Relaxed structures: Pb3S2Se

Films of Pb3S2Se with (110) faces were cut to different thicknesses. Each has the bulk's composition, and bare surfaces. Indices refer to the conventional cell of the ordered crystal (I4/mmm). On the cubic axes of the simpler crystal in which S and Se aren't told apart, (110) is of the type {100}. The in-plane lattice was held at the bulk's, and all atoms relaxed.

The (110) surface of Pb3S2Se (I4/mmm), 6.0 Å film, relaxed in PBEsol (GPAW):
12
Lattice="9.4241 0.0003 0 -1.8891 5.6598 0 0 0 15.9879" pbc="T T F"
Pb 0 0 6.601
Pb 5.6 1.869 6.593
Se -0.945 2.83 6.603
Pb 1.935 3.791 6.593
S 2.813 0.939 6.744
S 4.722 4.721 6.744
S 5.666 1.891 9.244
S 1.869 3.769 9.244
Se 0 0 9.385
Pb 2.88 0.961 9.395
Pb -0.945 2.83 9.387
Pb 4.655 4.699 9.395

The (110) surface of Pb3S2Se (I4/mmm), 9.0 Å film, relaxed in PBEsol (GPAW):
18
Lattice="9.4241 0.0003 0 -1.8891 5.6598 0 0 0 18.9759" pbc="T T F"
Se -0.945 2.83 6.515
Pb 0 0 6.553
S 2.819 0.941 6.626
S 4.716 4.719 6.626
Pb 5.589 1.865 6.661
Pb 1.946 3.795 6.661
Se 0 0 9.488
Pb 2.854 0.953 9.488
S 5.662 1.89 9.488
Pb -0.945 2.83 9.488
S 1.873 3.77 9.488
Pb 4.681 4.708 9.488
S 2.819 0.941 12.35
Pb 5.589 1.865 12.315
Pb 1.946 3.795 12.315
S 4.716 4.719 12.35
Pb 0 0 12.422
Se -0.945 2.83 12.461

The (110) surface of Pb3S2Se (I4/mmm), 12.0 Å film, relaxed in PBEsol (GPAW):
24
Lattice="9.4241 0.0003 0 -1.8891 5.6598 0 0 0 21.9638" pbc="T T F"
Se -0.945 2.83 6.466
Pb 0 0 6.559
Pb 5.603 1.87 6.597
Pb 1.932 3.79 6.597
S 2.808 0.937 6.689
S 4.727 4.723 6.689
S 5.672 1.893 9.298
Pb -0.945 2.83 9.345
S 1.863 3.767 9.298
Se 0 0 9.404
Pb 2.876 0.96 9.403
Pb 4.659 4.7 9.403
Pb 0 0 12.619
Pb 5.604 1.87 12.561
Se -0.945 2.83 12.56
Pb 1.931 3.79 12.561
S 2.808 0.937 12.666
S 4.727 4.723 12.666
S 5.671 1.893 15.275
S 1.864 3.767 15.275
Pb 2.877 0.96 15.367
Pb -0.945 2.83 15.405
Pb 4.658 4.7 15.367
Se 0 0 15.498
